Crystal record: Hf4ZrSTe9 (Cm)

The starting structure is that of HfTe2 (P-3m1), with 1/5 of the Hf replaced by Zr and 1/10 of the Te replaced by S in one ordered arrangement.

How was it computed?
r2SCAN+D3(BJ): meta-GGA DFT (our DFT code), gave the structure
rVV10: plane-wave DFT (our DFT code), relaxed for itself
vdW-DF3-opt2: plane-wave DFT (Quantum ESPRESSO), at the r2SCAN+D3(BJ) geometry

Computing times, on virtual CPUs of a shared AMD EPYC server
Method | k-points | One run
r2SCAN+D3(BJ) (our DFT code) | 8×3×8 | 2.4 min on 6 CPUs
r2SCAN+D3(BJ) (VASP) | 8×3×8 | not given
rVV10 (our DFT code) | 8×3×8 | 85 s on 6 CPUs
vdW-DF3-opt2 (Quantum ESPRESSO) | 8×3×8 | not given
r2SCAN+D3(BJ)-ATM (our DFT code) | 8×3×8 | 2.1 min on 4 CPUs
One run is the wall time to compute the 15-atom cell from scratch, at fixed geometry with those k-points, plus any analysis of its bands, orbitals and charges, which differs between methods.

The formation energy's elemental references include the S8 molecule. vdW-DF3-opt2 is a nonlocal van der Waals functional of the third generation, whose exchange and kernel were fitted together to molecular dimers. The density of states is a broadened average over interpolated bands, and can be 20% or more from the value at the Fermi level itself.

Where are the atoms?
The crystal is monoclinic (Cm). Its primitive cell in fractional coordinates:
a, b, c = 3.936, 9.607, 12.409 Å; α, β, γ = 101.79°, 99.12°, 90°
S 0.1716 0.8535 0.3431
Zr 0.1989 0.6097 0.3979
Te 0.0162 0.7119 0.0324
Te 0.3861 0.4919 0.7723
Te 0.6135 0.5068 0.227
Te 0.986 0.289 0.972
Te 0.2151 0.3159 0.4302
Te 0.5888 0.088 0.1775
Te 0.814 0.1145 0.6279
Te 0.4164 0.9133 0.8328
Te 0.7859 0.6974 0.5719
Hf 0.0024 0.0001 0.0047
Hf 0.6046 0.8002 0.2092
Hf 0.8003 0.4063 0.6006
Hf 0.4002 0.2016 0.8005

What does the calculation predict?
Property | r2SCAN+D3(BJ) | rVV10 | vdW-DF3-opt2
Formation energy (eV/atom) | −1.080 | −0.859 | n/a
Volume per atom (Å³) | 30.21 | 30.74 | n/a
Density of states within 0.4 eV of E_F (states/eV per atom) | 0.19 | 0.27 | 0.26

It has no band gap in r2SCAN+D3(BJ), and the states at the Fermi level are mainly Hf d and Te p.